HgCdSeTe (P-4m2)

HgCdSeTe was modelled from HgZnSeTe (P-4m2; itself made from ZnTe by substitution) by replacing Zn by Cd.

The geometry is from r2SCAN (VASP, 500 eV cutoff) under symmetry constraints. Single-point runs followed with the hybrid HSE06 (VASP) and PBEsol+SOC (VASP). Values from PBEsol (VASP) follow a separate relaxation.

Computing times, on virtual CPUs of a shared Intel Xeon server
Method | k-points | One run
r2SCAN (VASP) | 9×9×3 | not given
r2SCAN (GPAW) | 9×9×3 | 2.6 min on 8 CPUs
PBEsol (VASP) | 9×9×3 | not given
PBEsol+SOC (VASP) | 9×9×3 | not given
MN12-L (VASP) | 9×9×3 | not given
LAK (VASP) | 9×9×3 | not given
r2SCAN0 (VASP) | 5×5×2 | not given
HSE06 (VASP) | 5×5×2 | not given
One run is the wall time to compute the 8-atom cell from scratch, at fixed geometry with those k-points, plus any analysis of its bands, orbitals and charges, which differs between methods.

Tetragonal, P-4m2 (No. 115), with a = 4.521 Å, c = 12.634 Å
Cd 1c (1/2, 1/2, 1/2), 1b (1/2, 1/2, 0)
Se 2g (0, 1/2, 0.3862)
Te 2g (1/2, 0, 0.1337)
Hg 2e (0, 0, 0.2678)

Hg has 2 Se at 2.71 and 2 Te at 2.82 Å.

At 0 K, the machine-learned potential PET-OMat-S finds no imaginary vibration in a supercell of 32 atoms.

Property | r2SCAN | HSE06 | PBEsol | PBEsol+SOC
Band gap (eV) | 0.11 | 0.53 | 0.00 | 0.00
Formation energy (eV/atom) | −0.423 | n/a | −0.308 | n/a
Volume per atom (Å³) | 32.28 | n/a | 31.45 | n/a

The r2SCAN gap is so narrow that the bands may be crossed or inverted. r2SCAN0 typically makes a semiconductor's gap 0.7 eV too wide. The hybrid r2SCAN0 in the program VASP disagrees on the band gap, giving 1.31 eV.